In2Ga2P2SbAs (Pmm2)

This crystal was derived from InGaPAs (Pmm2; itself made from GaAs by substitution) by making a 1 + 1 superlattice of As and Sb (001) planes ({001} on the underlying tetragonal axes).

VASP relaxed the cell in PBE, with PBE PAW potentials (P, Ga_d, As, In_d, Sb), a 450 eV cutoff, Gaussian smearing of 0.02 eV. A copy was also relaxed with the machine-learned potential MACE-MPA-0.

Computing times, on virtual CPUs of a shared server
Method | k-points | One run
PBE (VASP) | 6×6×2 | not given
SCAN (GPAW) | 6×6×2 | 4 min on 4 CPUs
MACE-MPA-0 | n/a | under 1 s on 1 CPU
One run is the wall time to compute the 8-atom cell from scratch, at fixed geometry with those k-points, plus any analysis of its bands, orbitals and charges, which differs between methods.

The formation energy's elemental references include orthorhombic P.

Formation energy (eV/atom): PBE gives −0.211, MACE-MPA-0 gives −0.234
Volume per atom (Å³): PBE gives 26.55, MACE-MPA-0 gives 26.53
Bulk modulus (GPa): PBE gives 55, MACE-MPA-0 gives 58

It has no band gap in PBE. The tight-binding model GFN1-xTB has no result, as it failed a test of convergence.

At 0 K, PBE finds no imaginary vibration at the zone centre.

The crystal is orthorhombic (Pmm2). Its primitive cell in POSCAR format:
In2Ga2P2SbAs
1.0
4.1823 0 0
0 4.2352 0
0 0 11.9933
P Ga Sb As In
2 2 1 1 2
Direct
0.5 0 0.1069
0.5 0 0.6253
0 0 0.9991
0 0 0.5171
0 0.5 0.3853
0 0.5 0.8854
0.5 0.5 0.231
0.5 0.5 0.7499